Crystal record: SrZn2F6 (C2/m)

The starting structure is a calculated one from the Alexandria database (agm003498243).

Method
r2SCAN: meta-GGA DFT (our DFT code), gave the structure
HSE06: hybrid DFT (our DFT code), at the r2SCAN geometry
PBEsol: plane-wave DFT (our DFT code), relaxed for itself

Computing times, on virtual CPUs of a shared Intel Xeon server
Method | k-points | One run
r2SCAN (our DFT code) | 8×8×4 | 4.6 min on 2 CPUs
PBEsol (our DFT code) | 8×8×4 | 3.2 min on 1 CPU
r2SCAN+D3(BJ)-ATM (our DFT code) | 8×8×4 | 2.2 min on 1 CPU
MS-PBEl (VASP) | 8×8×4 | not given
HSE06 (our DFT code) | 4×4×3 | 2.5 min on 1 CPU
DD-r2SCANH (our DFT code) | 4×4×3 | 4.8 min on 1 CPU
HSE06+BSE (VASP) | 5×5×3 | not given
One run is the wall time to compute the 9-atom cell from scratch, at fixed geometry with those k-points, plus any analysis of its bands, orbitals and charges, which differs between methods. One run of DD-r2SCANH (our DFT code) leaves out the run for its permittivity. The time of a method with +BSE in its name includes its semilocal bands and screening, but not the run whose gap it borrows.

Properties
Property | r2SCAN | HSE06 | PBEsol
Band gap (eV) | 5.18 | 6.93 | 4.43
Formation energy (eV/atom) | −3.112 | n/a | −2.833
Volume per atom (Å³) | 14.63 | n/a | 14.62
Mean static permittivity | 7.5 | n/a | 8.3
Bulk modulus (GPa) | n/a | n/a | 62
Harmonic-mean electron mass (m_e) | 0.551 | n/a | 0.548

In r2SCAN the gap is indirect; the valence edge is mainly F p and Zn d; the conduction edge is mainly Zn s and Sr s. The hybrid DD-r2SCANH in our DFT code disagrees on the band gap, giving 10.65 eV. Excitons were added by the Bethe-Salpeter equation (HSE06+BSE, in VASP), on PBEsol bands moved rigidly to the gap of HSE06. In tests, such excitons' binding energies lay up to 35% above those of published calculations. The ions are held still. In a polar crystal their screening weakens the real binding, at times severalfold if it is well under 1 eV. The equation's k-mesh and limited bands can put its refractive index 5% off, or 10% near the absorption edge. HSE06's gap is often 1 to 3 eV too narrow in a wide-gap crystal, and about 1 eV in a thin film, which puts the excitons too low by as much, and an index up to 15% too high. In HSE06+BSE, the lowest direct exciton's binding energy is 1.86 eV, the lowest bright exciton's energy is 5.66 eV and the mean refractive index at 589 nm is 1.52. The binding energy counts from the smallest direct gap, and that exciton is dark or weak.

Stability
At 0 K, r2SCAN finds no imaginary vibration at the zone centre, though the machine-learned potential SevenNet-l3i5+D3(BJ) finds it unstable, with imaginary vibration in a supercell of 72 atoms (down to 28i cm⁻¹).

Structure
The crystal is monoclinic (C2/m). Its primitive cell in POSCAR format:
SrZn2F6
1.0
-2.005 -5.0943 0.0143
2.005 -5.0943 0.0143
0 3.6272 6.4364
F Zn Sr
6 2 1
Direct
0.0175 0.0175 0.6843
0.9825 0.9825 0.3157
0.2853 0.2853 0.4153
0.7147 0.7147 0.5847
0.3422 0.3422 0.8771
0.6578 0.6578 0.1229
0.1731 0.1731 0.5931
0.8269 0.8269 0.4069
0 0 0